Computed properties of Ti2TaNbMo2Si12 (C2)

This crystal was modelled from TiNbMoSi6 (P2; itself made from TiMo2Si6 by substitution) by replacing 50% of the Nb by Ta in an ordered pattern.

Method
Structure relaxed by PBEsol in the program VASP. Relaxed separately: the machine-learned potential PET-OMAD-S.

Computing times, on virtual CPUs of a shared server
Method | k-points | One run
PBEsol (VASP) | 7×4×4 | 3.1 min on 4 CPUs
PET-OMAD-S | n/a | under 1 s on 1 CPU
One run is the wall time to compute the 18-atom cell from scratch, at fixed geometry with those k-points, plus any analysis of its bands, orbitals and charges, which differs between methods.

The density of states is a broadened average over interpolated bands, and can be 20% or more from the value at the Fermi level itself. The k-mesh alone can make changes of about 3% in the density of states, so its trend here is hardly resolved.

Structure
{"space_group": "C2 (No. 5)", "abc_angstrom": [9.374, 12.991, 4.708], "angles": [90, 120.01, 90], "sites": [["Si", "4c", 0.4206, 0.2518, 0.1537], ["Si", "4c", 0.0788, 0.2516, 0.8445], ["Si", "4c", 0.1614, 0.0831, 0.1607], ["Si", "4c", 0.1617, 0.5831, 0.1612], ["Si", "4c", 0.0826, 0.9154, 0.3277], ["Si", "4c", 0.0831, 0.4153, 0.3276], ["Ti", "4c", 0.2505, 0.249, 0.4994], ["Ta", "2b", 0, 0.5846, 0.5], ["Nb", "2b", 0, 0.0843, 0.5], ["Mo", "4c", 0.2503, 0.9163, 0.0007]]}

Properties
Method | Formation energy (eV/atom) | Volume per atom (Å³) | Bulk modulus (GPa) | Density of states within 0.4 eV of E_F (states/eV per atom)
PBEsol | −0.627 | 13.79 | n/a | 0.33
PET-OMAD-S | −0.618 | 13.78 | 167 | n/a

It has no band gap in PBEsol.

Stability
At 0 K, PET-OMAD-S finds no imaginary vibration in a supercell of 36 atoms.